Relaxed structures: WMoN2

The amount of O in strained WMoN2 was varied, by putting it in place of one N atom in cells of 36, 16 and 8 atoms. In each cell the atoms and the lattice normal to the strained plane relaxed.

WMoN2 (P-6m2), under +1% of biaxial strain in the (0001) plane, relaxed in PBE (VASP):
{"group": "P-6m2", "cell": {"a": 2.901, "c": 5.732}, "sites": [["Mo", "1a", 0, 0, 0], ["N", "2i", "2/3", "1/3", 0.2585], ["W", "1b", 0, 0, 0.5]]}

WMoN2 (P-6m2), under +1% of biaxial strain in the (0001) plane, relaxed in PW91 (Quantum ESPRESSO):
{"group": "P-6m2", "cell": {"a": 2.901, "c": 5.726}, "sites": [["Mo", "1b", 0, 0, 0.5], ["N", "2i", "2/3", "1/3", 0.2419], ["W", "1a", 0, 0, 0]]}

O substituting for N in WMoN2 (P-6m2), under +1% of biaxial strain in the (0001) plane, 5.56% O, relaxed in PBE (VASP):
{"group": "R3m", "cell": {"a": 8.704, "c": 17.381}, "sites": [["Mo", "9b", 0.2151, 0.4302, 0.9394], ["Mo", "9b", 0.2179, 0.4358, 0.2792], ["Mo", "9b", 0.2191, 0.4382, 0.611], ["N", "3a", 0, 0, 0.0349], ["N", "3a", 0, 0, 0.2004], ["N", "3a", 0, 0, 0.5346], ["N", "3a", 0, 0, 0.703], ["N", "3a", 0, 0, 0.8621], ["N", "18c", 0.0009, 0.3358, 0.5209], ["N", "18c", 0.0029, 0.3358, 0.0274], ["O", "3a", 0, 0, 0.3832], ["W", "9b", 0.22, 0.44, 0.1139], ["W", "9b", 0.2204, 0.1102, 0.7778], ["W", "9b", 0.221, 0.1105, 0.1094]]}

O substituting for N in WMoN2 (P-6m2), under +1% of biaxial strain in the (0001) plane, 12.5% O, relaxed in PBE (VASP):
{"group": "P3m1", "cell": {"a": 5.803, "c": 5.88}, "sites": [["Mo", "1b", "1/3", "2/3", 0.5073], ["Mo", "3d", 0.379, 0.1895, 0.4923], ["N", "1a", 0, 0, 0.2296], ["N", "3d", 0.003, 0.5015, 0.7706], ["N", "3d", 0.0066, 0.5033, 0.2297], ["O", "1a", 0, 0, 0.7775], ["W", "1b", "1/3", "2/3", 0.0004], ["W", "3d", 0.3406, 0.1703, 0.0025]]}

O substituting for N in WMoN2 (P-6m2), under +1% of biaxial strain in the (0001) plane, 25% O, relaxed in PBE (VASP):
8
Lattice="1.4507 -2.5127 0 1.4507 2.5127 0 0 0 13.5523" pbc="T T T"
N 1.451 -0.838 1.005
Mo 0 0 2.382
O 1.451 -0.838 6.2
W 0 0 7.424
N 1.451 -0.838 8.776
Mo 0 0 10.292
N 1.451 -0.838 11.756
W 0 0 13.15

O substituting for N in WMoN2 (P-6m2), under +1% of biaxial strain in the (0001) plane, 25% O, relaxed in PW91 (Quantum ESPRESSO):
8
Lattice="1.4507 -2.5127 0 1.4507 2.5127 0 0 0 13.353" pbc="T T T"
N 1.451 -0.838 1.039
Mo 0 0 2.414
O 1.451 -0.838 6.043
W 0 0 7.266
N 1.451 -0.838 8.619
Mo 0 0 10.131
N 1.451 -0.838 11.59
W 0 0 12.986
